Monoclinic Cs4NiPtSe4 from first principles

Cs4NiPtSe4 was modelled from Na2PtSe2 (Cmc21) by replacing 50% of the Pt by Ni in an ordered pattern, then replacing Na by Cs.

The geometry is from PBEsol (VASP, 520 eV cutoff) under symmetry constraints. Single-point runs followed with G0W0@r2SCAN (VASP). Values from the machine-learned potential SevenNet-l3i5 follow a separate relaxation.

Computing times, on virtual CPUs of a shared Intel Xeon server
Method | k-points | One run
PBEsol (VASP) | 7×7×2 | not given
r2SCAN (GPAW) | 7×7×2 | 16 min on 8 CPUs
TASK (GPAW) | 7×7×2 | 12 min on 4 CPUs
HSEsol (VASP) | 4×4×1 | not given
HSE06 (VASP) | 4×4×1 | not given
G0W0@r2SCAN (VASP) | 4×4×1 | not given
evGW0@PBEsol (VASP) | 3×3×1 | not given
SevenNet-l3i5 | n/a | under 1 s on 1 CPU
One run is the wall time to compute the 10-atom cell from scratch, at fixed geometry with those k-points, plus any analysis of its bands, orbitals and charges, which differs between methods.

The G0W0@r2SCAN gap is rough, as its basis and k-mesh aren't fully converged. The properties listed below are for a state with no moment on Ni. Spin-orbit coupling is left out of the properties listed below, though the crystal holds Pt.

Band gap (eV): PBEsol gives 0.54, G0W0@r2SCAN gives 1.73
Formation energy (eV/atom): PBEsol gives −0.823, SevenNet-l3i5 gives −0.837
Volume per atom (Å³): PBEsol gives 31.54, SevenNet-l3i5 gives 34.33
Bulk modulus (GPa): SevenNet-l3i5 gives 19
Harmonic-mean electron mass (m_e): PBEsol gives 1.113

In PBEsol the gap is indirect; the valence edge is mainly Ni d; the conduction edge is mainly Ni d and Se p. The self-consistent evGW0@PBEsol in the program VASP gives a band gap of 1.76 eV.

At 0 K, SevenNet-l3i5 finds no imaginary vibration in a supercell of 40 atoms.

The crystal is monoclinic (Cm). Its primitive cell in extended XYZ format, in Å:
10
Lattice="1.8692 -6.4648 -0.0329 1.8692 6.4648 0.0329 0 0.0678 13.0492" pbc="T T T"
Cs 1.869 -5.418 0.134
Cs 1.869 5.524 6.77
Cs 1.869 -2.234 2.879
Cs 1.869 2.227 9.46
Se 1.869 -5.715 3.629
Se 1.869 5.708 10.299
Se 1.869 -3.869 6.28
Se 1.869 4.046 12.743
Ni 1.869 -1.584 11.497
Pt 1.869 1.671 4.994